Relaxed structures: Zr2Ta3C5

Biaxial strain was applied to Zr2Ta3C5 in the (001) plane. Positive strain is tensile. Indices refer to the conventional cell of the ordered crystal (C2/m). On the cubic axes of the simpler crystal in which Zr and Ta aren't told apart, (001) is of the type {311}. The atoms and the rest of the lattice relaxed, so that the only stress is the imposed one.

Zr2Ta3C5 (C2/m), +0.75% biaxial strain in the (001) plane, relaxed in PBEsol (VASP):
{"group": "C2/m", "cell": {"a": 10.688, "b": 3.225, "c": 7.834, "beta": 119.78}, "sites": [["C", "2a", 0, 0, 0], ["C", "4i", 0.1027, 0.5, 0.4068], ["C", "4i", 0.2016, 0, 0.7889], ["Ta", "2c", 0, 0, 0.5], ["Ta", "4i", 0.1973, 0, 0.3009], ["Zr", "4i", 0.1009, 0.5, 0.8976]]}

Zr2Ta3C5 (C2/m), +1.5% biaxial strain in the (001) plane, relaxed in PBEsol (VASP):
{"group": "C2/m", "cell": {"a": 10.768, "b": 3.249, "c": 7.818, "beta": 119.95}, "sites": [["C", "2a", 0, 0, 0], ["C", "4i", 0.1028, 0.5, 0.4068], ["C", "4i", 0.2016, 0, 0.789], ["Ta", "2c", 0, 0, 0.5], ["Ta", "4i", 0.1973, 0, 0.3009], ["Zr", "4i", 0.1009, 0.5, 0.8977]]}

Zr2Ta3C5 (C2/m), +2.25% biaxial strain in the (001) plane, relaxed in PBEsol (VASP):
{"group": "C2/m", "cell": {"a": 10.847, "b": 3.273, "c": 7.804, "beta": 120.14}, "sites": [["C", "2a", 0, 0, 0], ["C", "4i", 0.1029, 0.5, 0.4068], ["C", "4i", 0.2016, 0, 0.789], ["Ta", "2c", 0, 0, 0.5], ["Ta", "4i", 0.1972, 0, 0.3009], ["Zr", "4i", 0.1009, 0.5, 0.8978]]}

Zr2Ta3C5 (C2/m), +2.25% biaxial strain in the (001) plane, other dimensions held, relaxed in PBEsol (VASP):
{"group": "C2/m", "cell": {"a": 10.847, "b": 3.273, "c": 7.895, "beta": 120.16}, "sites": [["C", "2a", 0, 0, 0], ["C", "4i", 0.1029, 0.5, 0.407], ["C", "4i", 0.2015, 0, 0.7887], ["Ta", "2c", 0, 0, 0.5], ["Ta", "4i", 0.1976, 0, 0.301], ["Zr", "4i", 0.1007, 0.5, 0.8976]]}
